Tetragonal InAsO4 from first principles

The starting structure is a calculated one from the Alexandria database (agm002172898).

How was it computed?
Structure relaxed by HSE06 in the program VASP. Relaxed separately: r2SCAN (VASP) and the machine-learned potential MACE-MPA-0+D3(BJ).

Computing times, on virtual CPUs of a shared Intel Xeon server
Method | k-points | One run
HSE06 (VASP) | 2×2×2 | 7.2 min on 1 CPU
r2SCAN (VASP) | 5×5×5 | 2.7 min on 1 CPU
r2SCAN+rVV10 (VASP) | 5×5×5 | 5.7 min on 1 CPU
HSEsol (VASP) | 3×3×3 | 1.8 min on 12 CPUs
MACE-MPA-0+D3(BJ) | n/a | under 1 s on 1 CPU
One run is the wall time to compute the 12-atom cell from scratch, at fixed geometry with those k-points, plus any analysis of its bands, orbitals and charges, which differs between methods. Semilocal runs correct the energies, forces and stresses of HSE06 (VASP) for a coarse k-mesh, and a single run's time leaves them out.

The HSE06 k-mesh is coarse, which can put its gap about 0.1 eV off.

Where are the atoms?
The crystal is tetragonal (I41/amd). Its primitive cell in extended XYZ format, in Å:
12
Lattice="-3.4247 3.4247 3.1032 3.4247 -3.4247 3.1032 3.4247 3.4247 -3.1032" pbc="T T T"
O 3.425 2.165 -1.128
O 3.425 1.26 2.679
O 4.685 0 0.424
O 2.165 3.425 1.128
O 0 1.26 1.975
O 3.425 -1.26 2.679
O 2.165 0 0.424
O 1.26 0 4.231
As 0 0 3.103
As 3.425 0 1.552
In 0 3.425 1.552
In 0 0 0

In has 8 O at 2.21 to 2.34 Å; As has 4 O at 1.69 Å.

What does the calculation predict?
Property | HSE06 | r2SCAN | MACE-MPA-0+D3(BJ)
Band gap (eV) | 3.84 | 2.57 | n/a
Formation energy (eV/atom) | −1.447 | −1.589 | −1.562
Volume per atom (Å³) | 12.13 | 12.17 | 12.46
Bulk modulus (GPa) | n/a | n/a | 134
Harmonic-mean electron mass (m_e) | n/a | 0.250 | n/a
Harmonic-mean hole mass (m_e) | n/a | 3.14 | n/a

In HSE06 the gap is nearly direct; the conduction edge is mainly In s and O s.

What is known of its stability?
At 0 K, PBEsol in the program VASP finds no imaginary vibration at the zone centre.